Relaxed structures: WO3

In WO3, every O atom was replaced by S or Se. Each began in the structure of WO3, and the atoms and the lattice relaxed within its symmetry.

WO3 (P-1), relaxed in PBEsol (VASP):
{"group": "P-1", "cell": {"a": 7.492, "b": 7.6, "c": 7.704, "alpha": 89.48, "beta": 89.96, "gamma": 89.95}, "sites": [["O", "2i", 0.002, 0.4796, 0.7781], ["O", "2i", 0.0024, 0.0218, 0.7239], ["O", "2i", 0.2225, 0.495, 0.494], ["O", "2i", 0.2242, 0.9944, 0.0059], ["O", "2i", 0.2279, 0.7426, 0.7539], ["O", "2i", 0.2291, 0.2428, 0.2498], ["O", "2i", 0.2709, 0.2428, 0.7457], ["O", "2i", 0.2722, 0.7426, 0.2498], ["O", "2i", 0.2757, 0.9902, 0.5058], ["O", "2i", 0.2775, 0.4909, 0.994], ["O", "2i", 0.4976, 0.0217, 0.224], ["O", "2i", 0.498, 0.4795, 0.278], ["W", "2i", 0.2402, 0.4801, 0.2232], ["W", "2i", 0.2438, 0.9783, 0.2762], ["W", "2i", 0.2562, 0.9786, 0.7764], ["W", "2i", 0.2598, 0.4804, 0.723]]}

WS3 (P21/c), relaxed in PBEsol (VASP):
{"group": "P2_1/c", "cell": {"a": 8.193, "b": 8.194, "c": 14.092, "beta": 125.51}, "sites": [["S", "4e", 0.1101, 0.2493, 0.2491], ["S", "4e", 0.2402, 0.0016, 0.9882], ["S", "4e", 0.249, 0.6101, 0.249], ["S", "4e", 0.2491, 0.6118, 0.749], ["S", "4e", 0.2639, 0.0011, 0.5118], ["S", "4e", 0.3887, 0.2492, 0.2497], ["W", "4e", 0.0544, 0.0009, 0.804], ["W", "4e", 0.4465, 0.0009, 0.696]]}
